Relaxed structures: MgHgZnS3

Films of MgHgZnS3 with (010) faces were cut to different thicknesses. Each has the bulk's composition, and bare surfaces. Indices refer to the conventional cell of the ordered crystal (Imm2). On the tetragonal axes of the simpler crystal in which Mg and Zn aren't told apart, (010) is of the type {100}. The in-plane lattice was held at the bulk's, and all atoms relaxed.

The (010) surface of MgHgZnS3 (Imm2), 4.0 Å film, relaxed in HSE06 (VASP):
12
Lattice="17.0369 0 0 0 3.9998 0 0 0 14.9902" pbc="T T F"
S 1.507 0 6.32
S 7.549 0 6.319
S 12.876 0 6.416
Mg 2.495 2 7.103
Zn 8.374 2 7.144
Hg 14.051 2 7.263
Hg 5.532 0 7.728
Zn 16.892 0 7.846
Mg 11.013 0 7.887
S 4.358 2 8.574
S 10.025 2 8.671
S 16.068 2 8.671

The (010) surface of MgHgZnS3 (Imm2), 4.0 Å film, relaxed in PBEsol (VASP):
12
Lattice="16.9286 0 0 0 3.9689 0 0 0 14.9902" pbc="T T F"
S 1.467 0 6.312
S 7.515 0 6.286
S 12.817 0 6.398
Mg 2.463 1.984 7.14
Zn 8.312 1.984 7.141
Hg 13.979 1.984 7.288
Hg 5.514 0 7.702
Zn 16.777 0 7.849
Mg 10.928 0 7.851
S 4.353 1.984 8.592
S 9.931 1.984 8.678
S 15.979 1.984 8.705

The (010) surface of MgHgZnS3 (Imm2), 4.0 Å film, relaxed in r2SCAN (VASP):
12
Lattice="17.0416 0 0 0 3.986 0 0 0 14.9902" pbc="T T F"
S 1.495 0 6.317
S 7.572 0 6.312
S 12.874 0 6.406
Mg 2.483 1.993 7.116
Zn 8.373 1.993 7.155
Hg 14.068 1.993 7.273
Hg 5.547 0 7.717
Zn 16.893 0 7.835
Mg 11.004 0 7.874
S 4.353 1.993 8.584
S 10.016 1.993 8.674
S 16.093 1.993 8.679

The (010) surface of MgHgZnS3 (Imm2), 6.0 Å film, relaxed in HSE06 (VASP):
18
Lattice="17.0369 0 0 0 3.9998 0 0 0 16.9804" pbc="T T F"
S 7.328 0 6.311
S 1.411 0 6.443
S 12.67 0 6.371
Mg 2.598 2 6.799
Zn 8.324 2 6.851
Hg 14.01 2 6.869
Zn 0.251 0 8.49
Hg 5.965 0 8.49
Mg 11.417 0 8.49
S 4.332 2 8.49
S 9.963 2 8.49
S 15.946 2 8.49
Zn 8.324 2 10.129
Hg 14.01 2 10.111
Mg 2.598 2 10.182
S 1.411 0 10.537
S 12.67 0 10.61
S 7.328 0 10.67

The (010) surface of MgHgZnS3 (Imm2), 6.0 Å film, relaxed in PBEsol (VASP):
18
Lattice="16.9286 0 0 0 3.9689 0 0 0 16.9804" pbc="T T F"
S 7.278 0 6.298
S 1.369 0 6.439
S 12.585 0 6.356
Mg 2.582 1.984 6.816
Zn 8.247 1.984 6.887
Hg 13.919 1.984 6.917
Zn 0.272 0 8.49
Hg 5.971 0 8.49
Mg 11.358 0 8.49
S 4.333 1.984 8.49
S 9.886 1.984 8.49
S 15.878 1.984 8.49
Zn 8.247 1.984 10.093
Hg 13.919 1.984 10.063
Mg 2.582 1.984 10.165
S 1.369 0 10.541
S 12.585 0 10.624
S 7.278 0 10.683

The (010) surface of MgHgZnS3 (Imm2), 6.0 Å film, relaxed in r2SCAN (VASP):
18
Lattice="17.0416 0 0 0 3.986 0 0 0 16.9804" pbc="T T F"
S 7.341 0 6.292
S 1.407 0 6.447
S 12.652 0 6.371
Mg 2.604 1.993 6.8
Zn 8.311 1.993 6.865
Hg 14.015 1.993 6.895
Zn 0.269 0 8.49
Hg 6 0 8.49
Mg 11.404 0 8.49
S 4.337 1.993 8.49
S 9.944 1.993 8.49
S 15.98 1.993 8.49
Zn 8.311 1.993 10.115
Hg 14.015 1.993 10.086
Mg 2.604 1.993 10.181
S 1.407 0 10.534
S 12.652 0 10.609
S 7.341 0 10.689
